Relaxed structures: WMoO6

Hydrostatic pressure was applied to WMoO6. The atoms and the lattice relaxed at each pressure.

WMoO6 (P21/m), at 4 GPa, relaxed in PBE (GPAW) (doubtful):
{"group": "P2_1/m", "cell": {"a": 6.621, "b": 5.288, "c": 6.621, "beta": 105.93}, "sites": [["Mo", "2e", 0.0852, 0.25, 0.3367], ["O", "2b", 0.5, 0, 0], ["O", "2c", 0, 0, 0.5], ["O", "2e", 0.1315, 0.75, 0.8769], ["O", "2e", 0.3722, 0.25, 0.6175], ["O", "4f", 0.2456, 0.0003, 0.247], ["W", "2e", 0.4116, 0.75, 0.1632]]}

WMoO6 (P21/m), at 8 GPa, relaxed in PBE (GPAW) (doubtful):
{"group": "P2_1/m", "cell": {"a": 6.564, "b": 5.261, "c": 6.564, "beta": 106.45}, "sites": [["Mo", "2e", 0.3367, 0.75, 0.085], ["O", "2b", 0.5, 0, 0], ["O", "2c", 0, 0, 0.5], ["O", "2e", 0.1201, 0.75, 0.8648], ["O", "2e", 0.3863, 0.25, 0.631], ["O", "4f", 0.2465, 0.5004, 0.2451], ["W", "2e", 0.1634, 0.25, 0.4117]]}

WMoO6 (P21/m), at 12 GPa, relaxed in PBE (GPAW) (doubtful):
{"group": "P2_1/m", "cell": {"a": 6.517, "b": 5.232, "c": 6.517, "beta": 106.71}, "sites": [["Mo", "2e", 0.3361, 0.75, 0.0842], ["O", "2b", 0.5, 0, 0], ["O", "2c", 0, 0, 0.5], ["O", "2e", 0.118, 0.75, 0.8616], ["O", "2e", 0.3896, 0.25, 0.6332], ["O", "4f", 0.2458, 0.5004, 0.2443], ["W", "2e", 0.1641, 0.25, 0.4122]]}
